Relaxed structures: TaWGe2Si2

In TaWGe2Si2, one Ge atom in 12 (next to 5 Si, 2 Ta and 3 W) was replaced by Al or Ga. All runs used one cell of 36 atoms, in which the atoms and the lattice relaxed.

TaWGe2Si2 (Amm2), relaxed in PBEsol (GPAW):
{"group": "Amm2", "cell": {"a": 4.647, "b": 4.649, "c": 8.143}, "sites": [["Ge", "2a", 0, 0, 0.3344], ["Ge", "2b", 0.5, 0, 0.8336], ["Si", "2a", 0, 0, 0.6631], ["Si", "2b", 0.5, 0, 0.1632], ["Ta", "2b", 0.5, 0, 0.5022], ["W", "2a", 0, 0, 0.0035]]}

Al substituting for Ge (next to 5 Si, 2 Ta and 3 W) in TaWGe2Si2 (Amm2), 1 in 12, relaxed in PBEsol (GPAW):
{"group": "Imm2", "cell": {"a": 9.289, "b": 13.932, "c": 8.162}, "sites": [["Al", "2a", 0, 0, 0.3312], ["Ge", "2b", 0, 0.5, 0.8335], ["Ge", "4c", 0.249, 0, 0.8337], ["Ge", "4d", 0, 0.1663, 0.8341], ["Ge", "4d", 0, 0.3332, 0.3341], ["Ge", "8e", 0.2485, 0.1657, 0.3335], ["Si", "2a", 0, 0, 0.6539], ["Si", "2b", 0, 0.5, 0.1638], ["Si", "4c", 0.247, 0, 0.1643], ["Si", "4d", 0, 0.1648, 0.1642], ["Si", "4d", 0, 0.3332, 0.6636], ["Si", "8e", 0.2499, 0.3333, 0.1639], ["Ta", "4c", 0.2467, 0.5, 0.0043], ["Ta", "8e", 0.2497, 0.3329, 0.5022], ["W", "2a", 0, 0, 0.0015], ["W", "2b", 0, 0.5, 0.5042], ["W", "4d", 0, 0.1682, 0.5049], ["W", "4d", 0, 0.3329, 0.0036]]}

Ga substituting for Ge (next to 5 Si, 2 Ta and 3 W) in TaWGe2Si2 (Amm2), 1 in 12, relaxed in PBEsol (GPAW):
{"group": "Imm2", "cell": {"a": 9.29, "b": 13.934, "c": 8.162}, "sites": [["Ga", "2a", 0, 0, 0.668], ["Ge", "2b", 0, 0.5, 0.1663], ["Ge", "4c", 0.2495, 0, 0.1664], ["Ge", "4d", 0, 0.1665, 0.1658], ["Ge", "4d", 0, 0.3332, 0.666], ["Ge", "8e", 0.2485, 0.1658, 0.6664], ["Si", "2a", 0, 0, 0.3427], ["Si", "2b", 0, 0.5, 0.8364], ["Si", "4c", 0.248, 0, 0.8362], ["Si", "4d", 0, 0.1654, 0.8364], ["Si", "4d", 0, 0.3333, 0.3363], ["Si", "8e", 0.25, 0.1667, 0.3363], ["Ta", "4c", 0.2474, 0.5, 0.9961], ["Ta", "8e", 0.2498, 0.333, 0.4978], ["W", "2a", 0, 0, 0.9988], ["W", "2b", 0, 0.5, 0.4964], ["W", "4d", 0, 0.1683, 0.4949], ["W", "4d", 0, 0.3332, 0.9966]]}
